Relaxed structures: CsRb2ReO4

Biaxial strain was applied to CsRb2ReO4 in the (001) plane. Positive strain is tensile. The atoms and the rest of the lattice relaxed, so that the only stress is the imposed one.

CsRb2ReO4 (I-4), relaxed in r2SCAN (our DFT code):
{"group": "I-4", "cell": {"a": 6.54, "c": 8.263}, "sites": [["Cs", "2a", 0, 0, 0], ["O", "8g", 0.1813, 0.7019, 0.2987], ["Rb", "2b", 0, 0, 0.5], ["Rb", "2d", 0, 0.5, 0.75], ["Re", "2c", 0, 0.5, 0.25]]}

CsRb2ReO4 (I-4), relaxed in OFR2 (VASP):
{"group": "I-4", "cell": {"a": 6.526, "c": 8.046}, "sites": [["Cs", "2a", 0, 0, 0], ["O", "8g", 0.1853, 0.7038, 0.2968], ["Rb", "2b", 0, 0, 0.5], ["Rb", "2d", 0, 0.5, 0.75], ["Re", "2c", 0, 0.5, 0.25]]}

CsRb2ReO4 (I-4), relaxed in HSE06 (our DFT code):
{"group": "I-4", "cell": {"a": 6.518, "c": 8.535}, "sites": [["Cs", "2a", 0, 0, 0], ["O", "8g", 0.1792, 0.7008, 0.3017], ["Rb", "2b", 0, 0, 0.5], ["Rb", "2d", 0, 0.5, 0.75], ["Re", "2c", 0, 0.5, 0.25]]}

CsRb2ReO4 (I-4), +0.8% biaxial strain in the (001) plane, relaxed in r2SCAN (our DFT code):
{"group": "I-4", "cell": {"a": 6.592, "c": 8.154}, "sites": [["Cs", "2a", 0, 0, 0], ["O", "8g", 0.1803, 0.7004, 0.2986], ["Rb", "2b", 0, 0, 0.5], ["Rb", "2d", 0, 0.5, 0.75], ["Re", "2c", 0, 0.5, 0.25]]}

CsRb2ReO4 (I-4), +0.8% biaxial strain in the (001) plane, relaxed in PBEsol (our DFT code):
{"group": "I-4", "cell": {"a": 6.533, "c": 8.14}, "sites": [["Cs", "2a", 0, 0, 0], ["O", "8g", 0.182, 0.7016, 0.2998], ["Rb", "2b", 0, 0, 0.5], ["Rb", "2d", 0, 0.5, 0.75], ["Re", "2c", 0, 0.5, 0.25]]}

CsRb2ReO4 (I-4), +0.8% biaxial strain in the (001) plane, relaxed in OFR2 (VASP):
{"group": "I-4", "cell": {"a": 6.578, "c": 7.943}, "sites": [["Cs", "2a", 0, 0, 0], ["O", "8g", 0.1843, 0.7024, 0.2965], ["Rb", "2b", 0, 0, 0.5], ["Rb", "2d", 0, 0.5, 0.75], ["Re", "2c", 0, 0.5, 0.25]]}

CsRb2ReO4 (I-4), +0.8% biaxial strain in the (001) plane, relaxed in HSE06 (our DFT code):
{"group": "I-4", "cell": {"a": 6.57, "c": 8.416}, "sites": [["Cs", "2a", 0, 0, 0], ["O", "8g", 0.1783, 0.6994, 0.3016], ["Rb", "2b", 0, 0, 0.5], ["Rb", "2d", 0, 0.5, 0.75], ["Re", "2c", 0, 0.5, 0.25]]}

CsRb2ReO4 (I-4), +1.6% biaxial strain in the (001) plane, relaxed in r2SCAN (our DFT code):
{"group": "I-4", "cell": {"a": 6.645, "c": 8.053}, "sites": [["Cs", "2a", 0, 0, 0], ["O", "8g", 0.1792, 0.699, 0.2988], ["Rb", "2b", 0, 0, 0.5], ["Rb", "2d", 0, 0.5, 0.75], ["Re", "2c", 0, 0.5, 0.25]]}

CsRb2ReO4 (I-4), +1.6% biaxial strain in the (001) plane, relaxed in PBEsol (our DFT code):
{"group": "I-4", "cell": {"a": 6.585, "c": 8.033}, "sites": [["Cs", "2a", 0, 0, 0], ["O", "8g", 0.1809, 0.7002, 0.2997], ["Rb", "2b", 0, 0, 0.5], ["Rb", "2d", 0, 0.5, 0.75], ["Re", "2c", 0, 0.5, 0.25]]}

CsRb2ReO4 (I-4), +1.6% biaxial strain in the (001) plane, relaxed in OFR2 (VASP):
{"group": "I-4", "cell": {"a": 6.63, "c": 7.849}, "sites": [["Cs", "2a", 0, 0, 0], ["O", "8g", 0.1831, 0.701, 0.2963], ["Rb", "2b", 0, 0, 0.5], ["Rb", "2d", 0, 0.5, 0.75], ["Re", "2c", 0, 0.5, 0.25]]}

CsRb2ReO4 (I-4), +1.6% biaxial strain in the (001) plane, relaxed in HSE06 (our DFT code):
{"group": "I-4", "cell": {"a": 6.622, "c": 8.307}, "sites": [["Cs", "2a", 0, 0, 0], ["O", "8g", 0.1772, 0.6979, 0.3018], ["Rb", "2b", 0, 0, 0.5], ["Rb", "2d", 0, 0.5, 0.75], ["Re", "2c", 0, 0.5, 0.25]]}

CsRb2ReO4 (I-4), +2.4% biaxial strain in the (001) plane, relaxed in r2SCAN (our DFT code):
{"group": "I-4", "cell": {"a": 6.697, "c": 7.962}, "sites": [["Cs", "2a", 0, 0, 0], ["O", "8g", 0.1779, 0.6975, 0.2991], ["Rb", "2b", 0, 0, 0.5], ["Rb", "2d", 0, 0.5, 0.75], ["Re", "2c", 0, 0.5, 0.25]]}

CsRb2ReO4 (I-4), +2.4% biaxial strain in the (001) plane, relaxed in PBEsol (our DFT code):
{"group": "I-4", "cell": {"a": 6.637, "c": 7.94}, "sites": [["Cs", "2a", 0, 0, 0], ["O", "8g", 0.1797, 0.6987, 0.3], ["Rb", "2b", 0, 0, 0.5], ["Rb", "2d", 0, 0.5, 0.75], ["Re", "2c", 0, 0.5, 0.25]]}

CsRb2ReO4 (I-4), +2.4% biaxial strain in the (001) plane, relaxed in OFR2 (VASP):
{"group": "I-4", "cell": {"a": 6.682, "c": 7.764}, "sites": [["Cs", "2a", 0, 0, 0], ["O", "8g", 0.1818, 0.6996, 0.2964], ["Rb", "2b", 0, 0, 0.5], ["Rb", "2d", 0, 0.5, 0.75], ["Re", "2c", 0, 0.5, 0.25]]}

CsRb2ReO4 (I-4), +2.4% biaxial strain in the (001) plane, relaxed in HSE06 (our DFT code):
{"group": "I-4", "cell": {"a": 6.674, "c": 8.204}, "sites": [["Cs", "2a", 0, 0, 0], ["O", "8g", 0.176, 0.6965, 0.3021], ["Rb", "2b", 0, 0, 0.5], ["Rb", "2d", 0, 0.5, 0.75], ["Re", "2c", 0, 0.5, 0.25]]}

CsRb2ReO4 (I-4), +2.4% biaxial strain in the (001) plane, other dimensions held, relaxed in r2SCAN (our DFT code):
{"group": "I-4", "cell": {"a": 6.697, "c": 8.263}, "sites": [["Cs", "2a", 0, 0, 0], ["O", "8g", 0.1768, 0.6975, 0.3004], ["Rb", "2b", 0, 0, 0.5], ["Rb", "2d", 0, 0.5, 0.75], ["Re", "2c", 0, 0.5, 0.25]]}

CsRb2ReO4 (I-4), +2.4% biaxial strain in the (001) plane, other dimensions held, relaxed in PBEsol (our DFT code):
{"group": "I-4", "cell": {"a": 6.637, "c": 8.252}, "sites": [["Cs", "2a", 0, 0, 0], ["O", "8g", 0.1785, 0.6986, 0.3013], ["Rb", "2b", 0, 0, 0.5], ["Rb", "2d", 0, 0.5, 0.75], ["Re", "2c", 0, 0.5, 0.25]]}

CsRb2ReO4 (I-4), +2.4% biaxial strain in the (001) plane, other dimensions held, relaxed in HSE06 (our DFT code):
{"group": "I-4", "cell": {"a": 6.674, "c": 8.534}, "sites": [["Cs", "2a", 0, 0, 0], ["O", "8g", 0.1749, 0.6965, 0.3028], ["Rb", "2b", 0, 0, 0.5], ["Rb", "2d", 0, 0.5, 0.75], ["Re", "2c", 0, 0.5, 0.25]]}
